Relaxed structures: Sr2Pd4GeAs3

In Sr2Pd4GeAs3, one Sr atom in 6 was replaced by Na, Ba or La. All runs used one cell of 30 atoms, in which the atoms and the lattice relaxed.

Sr2Pd4GeAs3 (C222), relaxed in r2SCAN:
{"group": "C222", "cell": {"a": 6.232, "b": 6.235, "c": 10.231}, "sites": [["As", "2d", 0, 0, 0.5], ["As", "4k", 0.25, 0.25, 0.8701], ["Ge", "2c", 0, 0.5, 0.5], ["Pd", "2a", 0, 0, 0], ["Pd", "2b", 0, 0.5, 0], ["Pd", "4k", 0.25, 0.25, 0.6243], ["Sr", "4k", 0.25, 0.25, 0.2482]]}

Sr2Pd4GeAs3 (C222), relaxed in PBEsol:
{"group": "C222", "cell": {"a": 6.159, "b": 6.166, "c": 10.183}, "sites": [["As", "2d", 0, 0, 0.5], ["As", "4k", 0.25, 0.25, 0.1301], ["Ge", "2c", 0, 0.5, 0.5], ["Pd", "2a", 0, 0, 0], ["Pd", "2b", 0, 0.5, 0], ["Pd", "4k", 0.25, 0.25, 0.3738], ["Sr", "4k", 0.25, 0.25, 0.752]]}

Sr2Pd4GeAs3 (C222), relaxed in r2SCAN+rVV10:
{"group": "C222", "cell": {"a": 6.202, "b": 6.203, "c": 10.191}, "sites": [["As", "2d", 0, 0, 0.5], ["As", "4k", 0.25, 0.25, 0.1302], ["Ge", "2c", 0, 0.5, 0.5], ["Pd", "2a", 0, 0, 0], ["Pd", "2b", 0, 0.5, 0], ["Pd", "4k", 0.25, 0.25, 0.3754], ["Sr", "4k", 0.25, 0.25, 0.7516]]}

Na substituting for Sr in Sr2Pd4GeAs3 (C222), 1 in 6, relaxed in r2SCAN:
30
Lattice="4.3953 4.3949 0 -4.3931 8.7875 0 0 0 10.2133" pbc="T T T"
Pd -0.005 0.017 0.023
Pd 2.186 2.199 0.024
Pd 0.006 4.377 0.023
Pd -2.196 6.591 0
Pd 2.21 6.59 0.024
Pd 0.001 8.788 0.004
As -2.203 4.407 1.329
As 2.198 4.395 1.31
As -2.19 8.775 1.329
Na 0 2.197 2.476
Sr 0.002 6.581 2.552
Sr 0.001 10.996 2.552
Pd 2.198 4.395 3.809
Pd -2.202 8.809 3.837
Pd 2.205 8.768 3.837
As -0.007 0.019 5.09
Ge 2.167 2.209 5.089
As 0.007 4.375 5.09
Ge -2.196 6.591 5.095
Ge 2.229 6.58 5.089
As 0.001 8.788 5.11
Pd 0 2.197 6.41
Pd 0.01 6.578 6.373
Pd -0.007 10.999 6.373
Sr 2.198 4.395 7.678
Sr -2.191 8.785 7.667
Sr 2.194 8.792 7.667
As 0 2.197 8.904
As 0.008 6.583 8.897
As -0.005 10.994 8.897

Na substituting for Sr in Sr2Pd4GeAs3 (C222), 1 in 6, relaxed in PBEsol:
30
Lattice="4.3515 4.3494 0 -4.3365 8.6839 0 0 0 10.1777" pbc="T T T"
Pd -0.002 0.012 0.02
Pd 2.167 2.174 0.019
Pd 0.007 4.332 0.02
Pd -2.166 6.514 -0.001
Pd 2.189 6.52 0.019
Pd 0.01 8.689 0.003
As 2.178 4.347 1.31
As -2.175 4.354 1.326
As -2.156 8.674 1.326
Na 0.002 2.172 2.463
Sr 0.009 6.507 2.538
Sr 0.011 10.871 2.538
Pd 2.178 4.347 3.781
Pd -2.167 8.703 3.803
Pd 2.187 8.675 3.803
As -0.005 0.014 5.074
Ge 2.153 2.184 5.077
As 0.01 4.331 5.074
Ge -2.166 6.514 5.079
Ge 2.204 6.509 5.077
As 0.01 8.689 5.093
Pd 0.002 2.172 6.403
Pd 0.011 6.507 6.374
Pd 0.009 10.871 6.374
Sr -2.16 8.685 7.645
Sr 2.18 8.693 7.645
Sr 2.178 4.347 7.653
As 0.002 2.172 8.869
As 0.013 6.51 8.863
As 0.007 10.868 8.863

Na substituting for Sr in Sr2Pd4GeAs3 (C222), 1 in 6, relaxed in r2SCAN+rVV10:
30
Lattice="4.3761 4.3743 0 -4.3676 8.7402 0 0 0 10.1762" pbc="T T T"
Pd -0.006 0.019 0.024
Pd 2.174 2.189 0.024
Pd 0.009 4.352 0.024
Pd 2.204 6.557 0.024
Pd 0.006 8.743 0.004
As -2.19 4.384 1.326
As 2.189 4.373 1.311
As -2.175 8.728 1.326
Na 0.001 2.186 2.47
Sr 0.006 6.548 2.542
Sr 0.006 10.939 2.542
Pd 2.189 4.373 3.792
Pd 2.198 8.726 3.817
Pd -2.187 8.76 3.817
As -0.006 0.02 5.07
Ge 2.156 2.198 5.071
As 0.009 4.352 5.07
Ge 2.222 6.548 5.071
Ge -2.182 6.556 5.078
As 0.006 8.743 5.092
Pd 0.001 2.186 6.391
Pd 0.014 6.543 6.354
Pd -0.003 10.943 6.354
Sr 2.189 4.373 7.648
Sr -2.176 8.739 7.639
Sr 2.188 8.747 7.639
As 0.001 2.186 8.869
As 0.011 6.549 8.863
As 0 10.937 8.863
Pd -2.182 6.556 10.173

Ba substituting for Sr in Sr2Pd4GeAs3 (C222), 1 in 6, relaxed in r2SCAN:
30
Lattice="4.4277 4.4287 0 -4.4373 8.8669 0 0 0 10.2252" pbc="T T T"
Pd -2.22 6.649 0.001
As 2.212 4.43 1.282
As -2.202 8.848 1.321
As 2.189 8.88 1.321
Ba -0.002 2.216 2.542
Sr -0.002 6.646 2.547
Sr -0.011 11.081 2.547
Pd 2.212 4.43 3.854
Pd -2.206 8.845 3.861
Pd 2.194 8.883 3.861
As -0.005 4.448 5.137
Ge -2.22 6.649 5.121
Ge 2.192 6.647 5.129
As -0.006 8.864 5.124
Ge -2.205 11.081 5.129
As -0.007 13.28 5.137
Pd -0.002 2.216 6.387
Pd -0.015 6.656 6.379
Pd 0.002 11.071 6.379
Sr -2.211 4.428 7.681
Sr 2.212 4.43 7.694
Sr -2.229 8.871 7.681
As -0.002 2.216 8.925
As -0.021 6.667 8.885
As 0.008 11.061 8.885
Pd -0.026 4.482 10.198
Pd 2.165 6.666 10.2
Pd -0.006 8.864 10.224
Pd -2.178 11.062 10.2
Pd 0.013 13.246 10.198

Ba substituting for Sr in Sr2Pd4GeAs3 (C222), 1 in 6, relaxed in PBEsol:
30
Lattice="4.3783 4.3774 0 -4.3811 8.7577 0 0 0 10.1741" pbc="T T T"
Pd -2.191 6.568 0.001
As 2.189 4.378 1.284
As -2.176 8.744 1.316
As 2.173 8.769 1.316
Ba 0 2.189 2.533
Sr 0 6.567 2.531
Sr -0.004 10.947 2.531
Pd 2.189 4.378 3.811
Pd -2.177 8.741 3.819
Pd 2.173 8.773 3.819
As -0.003 4.39 5.106
Ge -2.191 6.568 5.094
Ge 2.173 6.567 5.102
As -0.002 8.757 5.098
Ge -2.177 10.946 5.102
As -0.001 13.124 5.106
Pd 0 2.189 6.375
Pd -0.01 6.573 6.365
Pd 0.006 10.941 6.365
Sr -2.185 4.375 7.646
Sr -2.197 8.761 7.646
Sr 2.189 4.378 7.656
As -0.016 6.584 8.84
As 0.013 10.929 8.84
As 0 2.189 8.876
Pd -0.018 4.418 10.151
Pd 2.152 6.583 10.153
Pd -0.002 8.757 10.173
Pd -2.156 10.931 10.153
Pd 0.014 13.096 10.151

Ba substituting for Sr in Sr2Pd4GeAs3 (C222), 1 in 6, relaxed in r2SCAN+rVV10:
30
Lattice="4.4053 4.4055 0 -4.4129 8.8185 0 0 0 10.188" pbc="T T T"
Pd -2.208 6.613 0
As 2.201 4.407 1.281
As -2.189 8.801 1.318
As 2.179 8.831 1.318
Ba -0.001 2.204 2.536
Sr -0.001 6.61 2.538
Sr -0.009 11.022 2.538
Pd 2.201 4.407 3.835
Pd -2.193 8.799 3.842
Pd 2.183 8.833 3.842
As -0.006 4.423 5.118
Ge -2.208 6.613 5.099
Ge 2.18 6.611 5.112
As -0.005 8.816 5.105
Ge -2.191 11.021 5.112
As -0.005 13.209 5.118
Pd -0.001 2.204 6.367
Pd -0.017 6.62 6.36
Pd 0.007 11.012 6.36
Sr -2.2 4.404 7.653
Sr 2.201 4.407 7.664
Sr -2.216 8.823 7.653
As -0.001 2.204 8.888
As -0.019 6.63 8.851
As 0.009 11.002 8.851
Pd -0.023 4.453 10.163
Pd 2.159 6.629 10.164
Pd -0.005 8.816 10.185
Pd -2.169 11.003 10.164
Pd 0.013 13.179 10.163

La substituting for Sr in Sr2Pd4GeAs3 (C222), 1 in 6, relaxed in r2SCAN:
30
Lattice="4.3974 4.3999 0 -4.4059 8.8084 0 0 0 10.23" pbc="T T T"
Pd 0.002 0.018 0.014
Pd 2.173 2.2 0.016
Pd -0.004 4.384 0.014
Pd 2.222 6.603 0.016
As -2.187 4.388 1.337
As -2.222 8.824 1.337
As 2.197 4.401 1.351
La -0.001 2.201 2.549
Sr -0.009 6.615 2.529
Sr -0.002 10.996 2.529
Pd -2.186 4.396 3.837
Pd 2.197 4.401 3.836
Pd -2.223 8.815 3.837
Ge 2.202 2.203 5.112
As 0.004 4.402 5.114
As 4.39 4.401 5.114
Ge -2.204 6.606 5.114
Ge 2.192 6.599 5.112
As -0.006 8.806 5.102
Pd -0.001 2.201 6.364
Pd -0.001 6.607 6.383
Pd -0.011 11.004 6.383
Sr -2.205 4.407 7.697
Sr 2.197 4.401 7.698
Sr -2.204 8.804 7.697
As -0.001 2.201 8.876
As 0.004 6.596 8.898
As -0.016 11.015 8.898
Pd -2.204 6.606 10.229
Pd -0.006 8.806 10.228

La substituting for Sr in Sr2Pd4GeAs3 (C222), 1 in 6, relaxed in PBEsol:
30
Lattice="4.3493 4.3512 0 -4.3495 8.7025 0 0 0 10.1865" pbc="T T T"
Pd -0.003 0.018 0.013
Pd 2.152 2.179 0.015
Pd 0.003 4.333 0.013
Pd -2.175 6.527 0
Pd 2.197 6.523 0.015
Pd 0 8.702 -0.001
As -2.16 4.336 1.331
As 2.175 4.351 1.345
As -2.19 8.718 1.331
La 0 2.176 2.54
Sr -0.004 6.537 2.517
Sr 0.004 10.868 2.517
Pd -2.159 4.344 3.802
Pd 2.175 4.351 3.802
Pd -2.191 8.71 3.802
Ge 2.178 2.178 5.089
As 0.005 4.35 5.091
As 4.344 4.352 5.091
Ge -2.175 6.527 5.092
Ge 2.171 6.524 5.089
As 0 8.702 5.081
Pd 0 2.176 6.355
Pd 0.004 6.529 6.377
Pd -0.004 10.876 6.377
Sr -2.176 4.354 7.666
Sr 2.175 4.351 7.666
Sr -2.174 8.7 7.666
As 0 2.176 8.836
As 0.009 6.517 8.86
As -0.009 10.888 8.86

La substituting for Sr in Sr2Pd4GeAs3 (C222), 1 in 6, relaxed in r2SCAN+rVV10:
30
Lattice="4.3773 4.3789 0 -4.3801 8.7605 0 0 0 10.1964" pbc="T T T"
Pd 0.001 0.019 0.012
Pd 2.163 2.189 0.015
Pd -0.002 4.361 0.012
Pd 2.214 6.569 0.015
Pd -0.002 8.76 -0.001
As -2.175 4.365 1.335
As 2.188 4.379 1.349
As -2.206 8.775 1.335
La 0 2.19 2.541
Sr -0.005 6.58 2.522
Sr 0.002 10.939 2.522
Pd -2.173 4.377 3.821
Pd 2.188 4.379 3.821
Pd -2.208 8.763 3.821
As 0.006 4.382 5.099
As 4.37 4.376 5.099
Ge -2.19 6.57 5.101
Ge 2.184 6.568 5.094
As -0.002 8.76 5.083
Ge -2.187 10.951 5.094
Pd 0 2.19 6.344
Pd 0.004 6.574 6.368
Pd -0.008 10.945 6.368
Sr -2.191 4.383 7.671
Sr 2.188 4.379 7.671
Sr -2.19 8.758 7.671
As 0 2.19 8.841
As 0.008 6.561 8.866
As -0.012 10.958 8.866
Pd -2.19 6.57 10.194
